Relaxed structures: Ba2PdCu3Sb4

In Ba2PdCu3Sb4, one Sb atom in 12 (site 2 of 3) was replaced by Ge or Sn. All runs used one cell of 30 atoms, in which the atoms and the lattice relaxed.

Ba2PdCu3Sb4 (C222), relaxed in r2SCAN:
{"group": "C222", "cell": {"a": 6.656, "b": 6.701, "c": 10.7}, "sites": [["Ba", "4k", 0.25, 0.25, 0.2423], ["Cu", "2b", 0, 0.5, 0], ["Cu", "4k", 0.25, 0.25, 0.6253], ["Pd", "2a", 0, 0, 0], ["Sb", "2c", 0, 0.5, 0.5], ["Sb", "2d", 0, 0, 0.5], ["Sb", "4k", 0.25, 0.25, 0.8745]]}

Ba2PdCu3Sb4 (C222), relaxed in PBEsol:
{"group": "C222", "cell": {"a": 6.571, "b": 6.611, "c": 10.575}, "sites": [["Ba", "4k", 0.25, 0.25, 0.2429], ["Cu", "2b", 0, 0.5, 0], ["Cu", "4k", 0.25, 0.25, 0.6263], ["Pd", "2a", 0, 0, 0], ["Sb", "2c", 0, 0.5, 0.5], ["Sb", "2d", 0, 0, 0.5], ["Sb", "4k", 0.25, 0.25, 0.8742]]}

Ge substituting for Sb (site 2 of 3) in Ba2PdCu3Sb4 (C222), 1 in 12, relaxed in r2SCAN:
{"group": "C222", "cell": {"a": 6.636, "b": 19.982, "c": 10.664}, "sites": [["Ba", "4k", 0.25, 0.25, 0.7554], ["Ba", "8l", 0.2484, 0.0827, 0.245], ["Cu", "2b", 0, 0.5, 0], ["Cu", "4g", 0, 0.1664, 0], ["Cu", "4k", 0.25, 0.25, 0.3767], ["Cu", "8l", 0.2406, 0.0788, 0.6215], ["Ge", "2d", 0, 0, 0.5], ["Pd", "2a", 0, 0, 0], ["Pd", "4g", 0, 0.3337, 0], ["Sb", "2c", 0, 0.5, 0.5], ["Sb", "4h", 0, 0.1639, 0.5], ["Sb", "4h", 0, 0.3347, 0.5], ["Sb", "4k", 0.25, 0.25, 0.126], ["Sb", "8l", 0.2499, 0.4168, 0.8733]]}

Ge substituting for Sb (site 2 of 3) in Ba2PdCu3Sb4 (C222), 1 in 12, relaxed in PBEsol:
{"group": "C222", "cell": {"a": 6.552, "b": 19.717, "c": 10.537}, "sites": [["Ba", "4k", 0.25, 0.25, 0.7549], ["Ba", "8l", 0.2483, 0.0827, 0.2457], ["Cu", "2b", 0, 0.5, 0], ["Cu", "4g", 0, 0.1663, 0], ["Cu", "4k", 0.25, 0.25, 0.3755], ["Cu", "8l", 0.241, 0.0791, 0.6227], ["Ge", "2d", 0, 0, 0.5], ["Pd", "2a", 0, 0, 0], ["Pd", "4g", 0, 0.3337, 0], ["Sb", "2c", 0, 0.5, 0.5], ["Sb", "4h", 0, 0.1642, 0.5], ["Sb", "4h", 0, 0.3346, 0.5], ["Sb", "4k", 0.25, 0.25, 0.1263], ["Sb", "8l", 0.2498, 0.4169, 0.8727]]}

Sn substituting for Sb (site 2 of 3) in Ba2PdCu3Sb4 (C222), 1 in 12, relaxed in r2SCAN:
{"group": "C222", "cell": {"a": 6.663, "b": 20.063, "c": 10.703}, "sites": [["Ba", "4k", 0.25, 0.25, 0.7562], ["Ba", "8l", 0.25, 0.4166, 0.2414], ["Cu", "2b", 0, 0.5, 0], ["Cu", "4g", 0, 0.1676, 0], ["Cu", "4k", 0.25, 0.25, 0.3765], ["Cu", "8l", 0.2476, 0.4172, 0.6265], ["Pd", "2a", 0, 0, 0], ["Pd", "4g", 0, 0.3327, 0], ["Sb", "2c", 0, 0.5, 0.5], ["Sb", "4h", 0, 0.1644, 0.5], ["Sb", "4h", 0, 0.3338, 0.5], ["Sb", "4k", 0.25, 0.25, 0.1266], ["Sb", "8l", 0.2498, 0.4164, 0.8751], ["Sn", "2d", 0, 0, 0.5]]}

Sn substituting for Sb (site 2 of 3) in Ba2PdCu3Sb4 (C222), 1 in 12, relaxed in PBEsol:
{"group": "C222", "cell": {"a": 6.581, "b": 19.801, "c": 10.571}, "sites": [["Ba", "4k", 0.25, 0.25, 0.7558], ["Ba", "8l", 0.25, 0.4166, 0.2423], ["Cu", "2b", 0, 0.5, 0], ["Cu", "4g", 0, 0.1674, 0], ["Cu", "4k", 0.25, 0.25, 0.3753], ["Cu", "8l", 0.2476, 0.417, 0.6273], ["Pd", "2a", 0, 0, 0], ["Pd", "4g", 0, 0.3327, 0], ["Sb", "2c", 0, 0.5, 0.5], ["Sb", "4h", 0, 0.1648, 0.5], ["Sb", "4h", 0, 0.3336, 0.5], ["Sb", "4k", 0.25, 0.25, 0.1269], ["Sb", "8l", 0.2499, 0.4164, 0.8747], ["Sn", "2d", 0, 0, 0.5]]}
